Crystal record: Mg2PbHgTe4 (P3m1)

Mg2PbHgTe4 was derived from Mg2CdHgTe4 (P3m1; itself made from CdTe by substitution) by replacing Cd by Pb.

Method
Structure relaxed by HSE06 in our DFT code. Relaxed separately: r2SCAN (our DFT code) and the machine-learned potential SevenNet-0+D3(BJ).

Computing times, on virtual CPUs of a shared AMD EPYC server
Method | k-points | One run
HSE06 (our DFT code) | 4×4×1 | 75 s on 1 CPU
r2SCAN (our DFT code) | 7×7×2 | 90 s on 1 CPU
r2SCAN+rVV10 (our DFT code) | 7×7×2 | 58 s on 1 CPU
TASK (VASP) | 7×7×2 | not given
M11 (VASP) | 4×4×1 | not given
SevenNet-0+D3(BJ) | n/a | under 1 s on 1 CPU
One run is the wall time to compute the 8-atom cell from scratch, at fixed geometry with those k-points, plus any analysis of its bands, orbitals and charges, which differs between methods. Semilocal runs correct the energies, forces and stresses of HSE06 (our DFT code) for a coarse k-mesh, and a single run's time leaves them out.

A machine-learned potential finds that this structure, once disturbed, distorts and gains at least 21 meV per atom. Spin-orbit coupling is left out of the properties listed below, though the crystal holds Hg, Pb and Te. The HSE06 k-mesh is coarse, which can put its gap about 0.05 eV off.

Properties
Property | Method and value
Band gap (eV) | HSE06 gives 1.28, r2SCAN gives 0.96
Formation energy (eV/atom) | HSE06 gives −0.636, r2SCAN gives −0.630, SevenNet-0+D3(BJ) gives −0.478
Volume per atom (Å³) | HSE06 gives 37.27, r2SCAN gives 37.30, SevenNet-0+D3(BJ) gives 36.43
Harmonic-mean electron mass (m_e) | r2SCAN gives 0.168

In HSE06 the gap is indirect. M11 typically makes a semiconductor's gap 4.2 eV too wide. The hybrid M11 in the program VASP disagrees on the band gap, giving 5.26 eV. All-electron LDA in the program FLEUR disagrees on the band gap, giving 0.55 eV.

Stability
At 0 K, HSE06 finds no imaginary vibration at the zone centre, though PBEsol in our DFT code finds a vibration that is very soft or unstable.

Structure
The crystal is trigonal (P3m1). Its primitive cell in POSCAR format:
Mg2PbHgTe4
1.0
-2.3151 -4.0099 0
4.6302 0 0
0 0 16.0577
Mg Pb Te Hg
2 1 4 1
Direct
0.6667 0.3333 0.2697
0.3333 0.6667 0.4964
0.3333 0.6667 0.0057
0.3333 0.6667 0.2156
0.6667 0.3333 0.4465
0.3333 0.6667 0.6747
0.6667 0.3333 0.9109
0.6667 0.3333 0.7304